Relaxed structures: MgCd2SSe2

Films of MgCd2SSe2 with (100) faces were cut to different thicknesses. Each has the bulk's composition, and bare surfaces. Indices refer to the conventional cell of the ordered crystal (Cmc21). The in-plane lattice was held at the bulk's, and all atoms relaxed.

The (100) surface of MgCd2SSe2 (Cmc21), 6.3 Å film, relaxed in HSE06:
12
Lattice="6.882 0 0 0 7.3304 0 0 0 17.0791" pbc="T T F"
Se 5.937 1.421 6.333
Se 2.496 5.91 6.333
Cd 3.475 0.899 6.85
Cd 0.034 6.432 6.85
S 2.362 2.468 8.54
Mg 6.724 2.539 8.54
Mg 3.283 4.792 8.54
S 5.803 4.863 8.54
Cd 3.475 0.899 10.229
Cd 0.034 6.432 10.229
Se 5.937 1.421 10.746
Se 2.496 5.91 10.746

The (100) surface of MgCd2SSe2 (Cmc21), 6.3 Å film, relaxed in PBEsol:
12
Lattice="6.8417 0 0 0 7.2718 0 0 0 17.0791" pbc="T T F"
Se 5.895 1.416 6.324
Se 2.474 5.856 6.324
Cd 3.469 0.863 6.901
Cd 0.048 6.408 6.901
S 2.345 2.441 8.54
Mg 6.673 2.507 8.54
Mg 3.252 4.764 8.54
S 5.766 4.831 8.54
Cd 3.469 0.863 10.179
Cd 0.048 6.408 10.179
Se 5.895 1.416 10.755
Se 2.474 5.856 10.755

The (100) surface of MgCd2SSe2 (Cmc21), 6.3 Å film, relaxed in r2SCAN:
12
Lattice="6.8732 0 0 0 7.3201 0 0 0 17.0791" pbc="T T F"
Se 5.929 1.429 6.333
Se 2.493 5.891 6.333
Cd 3.476 0.883 6.87
Cd 0.04 6.438 6.87
S 2.351 2.464 8.54
Mg 6.712 2.54 8.54
Mg 3.276 4.78 8.54
S 5.787 4.856 8.54
Cd 3.476 0.883 10.209
Cd 0.04 6.438 10.209
Se 5.929 1.429 10.746
Se 2.493 5.891 10.746

The (100) surface of MgCd2SSe2 (Cmc21), 12.6 Å film, relaxed in HSE06:
24
Lattice="6.882 0 0 0 7.3304 0 0 0 23.3947" pbc="T T F"
Se 5.992 1.382 6.288
Se 2.551 5.948 6.288
Cd 3.561 0.885 6.951
Cd 0.12 6.446 6.951
Mg 6.809 2.551 8.408
Mg 3.368 4.779 8.408
S 2.408 2.508 8.523
S 5.849 4.823 8.523
Se 5.907 1.267 10.503
Se 2.466 6.064 10.503
Cd 3.233 1.287 10.63
Cd 6.674 6.043 10.63
Cd 6.674 2.378 12.765
Cd 3.233 4.953 12.765
Se 2.466 2.399 12.892
Se 5.907 4.932 12.892
S 5.849 1.157 14.872
S 2.408 6.173 14.872
Mg 3.368 1.114 14.987
Mg 6.809 6.217 14.987
Cd 0.12 2.781 16.444
Cd 3.561 4.55 16.444
Se 2.551 2.283 17.107
Se 5.992 5.047 17.107

The (100) surface of MgCd2SSe2 (Cmc21), 12.6 Å film, relaxed in PBEsol:
24
Lattice="6.8417 0 0 0 7.2718 0 0 0 23.3947" pbc="T T F"
Se 5.954 1.367 6.313
Se 2.533 5.905 6.313
Cd 3.56 0.854 7.037
Cd 0.139 6.417 7.037
Mg 6.767 2.522 8.437
Mg 3.346 4.75 8.437
S 2.398 2.482 8.556
S 5.818 4.79 8.556
Se 5.857 1.246 10.519
Se 2.436 6.026 10.519
Cd 3.21 1.279 10.644
Cd 6.631 5.993 10.644
Cd 6.631 2.357 12.751
Cd 3.21 4.915 12.751
Se 2.436 2.39 12.875
Se 5.857 4.882 12.875
S 5.818 1.154 14.839
S 2.398 6.118 14.839
Mg 3.346 1.114 14.958
Mg 6.767 6.158 14.958
Cd 0.139 2.782 16.357
Cd 3.56 4.49 16.357
Se 2.533 2.269 17.082
Se 5.954 5.003 17.082

The (100) surface of MgCd2SSe2 (Cmc21), 12.6 Å film, relaxed in r2SCAN:
24
Lattice="6.8732 0 0 0 7.3201 0 0 0 23.3947" pbc="T T F"
Se 5.986 1.387 6.29
Se 2.55 5.934 6.29
Cd 3.565 0.869 6.979
Cd 0.129 6.451 6.979
Mg 6.799 2.55 8.41
Mg 3.363 4.77 8.41
S 2.401 2.505 8.531
S 5.837 4.815 8.531
Se 5.897 1.265 10.498
Se 2.46 6.055 10.498
Cd 3.226 1.286 10.636
Cd 6.662 6.034 10.636
Cd 6.662 2.374 12.759
Cd 3.226 4.946 12.759
Se 2.46 2.395 12.896
Se 5.897 4.925 12.896
S 5.837 1.155 14.863
S 2.401 6.165 14.863
Mg 3.363 1.11 14.984
Mg 6.799 6.21 14.984
Cd 0.129 2.791 16.416
Cd 3.565 4.53 16.416
Se 2.55 2.274 17.105
Se 5.986 5.047 17.105

The (100) surface of MgCd2SSe2 (Cmc21), 18.9 Å film, relaxed in HSE06:
36
Lattice="6.882 0 0 0 7.3304 0 0 0 29.7103" pbc="T T F"
Se 6.019 1.386 6.263
Se 2.578 5.945 6.263
Cd 3.586 0.885 6.911
Cd 0.145 6.446 6.911
Mg 6.832 2.549 8.389
Mg 3.391 4.781 8.389
S 2.433 2.508 8.483
S 5.874 4.823 8.483
Se 5.938 1.276 10.497
Se 2.497 6.054 10.497
Cd 3.265 1.276 10.574
Cd 6.706 6.055 10.574
Se 2.478 2.407 12.822
Cd 6.695 2.382 12.786
Cd 3.254 4.949 12.786
Se 5.919 4.924 12.822
Mg 3.39 1.115 14.855
S 5.848 1.131 14.855
S 2.407 6.2 14.855
Mg 6.831 6.215 14.855
Se 2.478 2.407 16.889
Cd 6.695 2.382 16.924
Cd 3.254 4.949 16.924
Se 5.919 4.924 16.889
Cd 3.265 1.276 19.136
Cd 6.706 6.055 19.136
Se 5.938 1.276 19.214
Se 2.497 6.054 19.214
S 2.433 2.508 21.228
S 5.874 4.823 21.228
Mg 6.832 2.549 21.321
Mg 3.391 4.781 21.321
Cd 3.586 0.885 22.799
Cd 0.145 6.446 22.799
Se 6.019 1.386 23.448
Se 2.578 5.945 23.448

The (100) surface of MgCd2SSe2 (Cmc21), 18.9 Å film, relaxed in PBEsol:
36
Lattice="6.8417 0 0 0 7.2718 0 0 0 29.7103" pbc="T T F"
Se 5.982 1.372 6.317
Se 2.561 5.899 6.317
Cd 3.587 0.853 7.027
Cd 0.166 6.419 7.027
Mg 6.791 2.519 8.448
Mg 3.37 4.753 8.448
S 2.422 2.482 8.543
S 5.843 4.79 8.543
Se 5.89 1.256 10.544
Se 2.469 6.015 10.544
Cd 3.243 1.267 10.615
Cd 6.664 6.005 10.615
Se 2.452 2.397 12.833
Cd 6.654 2.362 12.801
Cd 3.233 4.91 12.801
Se 5.872 4.875 12.833
Mg 3.376 1.11 14.855
S 5.824 1.133 14.855
S 2.403 6.139 14.855
Mg 6.796 6.162 14.855
Se 2.452 2.397 16.877
Cd 6.654 2.362 16.909
Cd 3.233 4.91 16.909
Se 5.872 4.875 16.877
Cd 3.243 1.267 19.095
Cd 6.664 6.005 19.095
Se 5.89 1.256 19.166
Se 2.469 6.015 19.166
S 2.422 2.482 21.168
S 5.843 4.79 21.168
Mg 6.791 2.519 21.262
Mg 3.37 4.753 21.262
Cd 3.587 0.853 22.684
Cd 0.166 6.419 22.684
Se 5.982 1.372 23.393
Se 2.561 5.899 23.393

The (100) surface of MgCd2SSe2 (Cmc21), 18.9 Å film, relaxed in r2SCAN:
36
Lattice="6.8732 0 0 0 7.3201 0 0 0 29.7103" pbc="T T F"
Se 6.014 1.391 6.269
Se 2.577 5.929 6.269
Cd 3.591 0.87 6.941
Cd 0.154 6.451 6.941
Mg 6.823 2.548 8.396
Mg 3.386 4.772 8.396
S 2.426 2.505 8.492
S 5.862 4.815 8.492
Se 5.93 1.276 10.497
Se 2.493 6.044 10.497
Cd 3.259 1.274 10.581
Cd 6.696 6.047 10.581
Se 2.474 2.403 12.826
Cd 6.683 2.377 12.786
Cd 3.247 4.943 12.786
Se 5.91 4.917 12.826
Mg 3.385 1.115 14.855
S 5.838 1.128 14.855
S 2.402 6.192 14.855
Mg 6.822 6.205 14.855
Se 2.474 2.403 16.884
Cd 6.683 2.377 16.924
Cd 3.247 4.943 16.924
Se 5.91 4.917 16.884
Cd 3.259 1.274 19.13
Cd 6.696 6.047 19.13
Se 5.93 1.276 19.213
Se 2.493 6.044 19.213
S 2.426 2.505 21.218
S 5.862 4.815 21.218
Mg 6.823 2.548 21.314
Mg 3.386 4.772 21.314
Cd 3.591 0.87 22.769
Cd 0.154 6.451 22.769
Se 6.014 1.391 23.442
Se 2.577 5.929 23.442
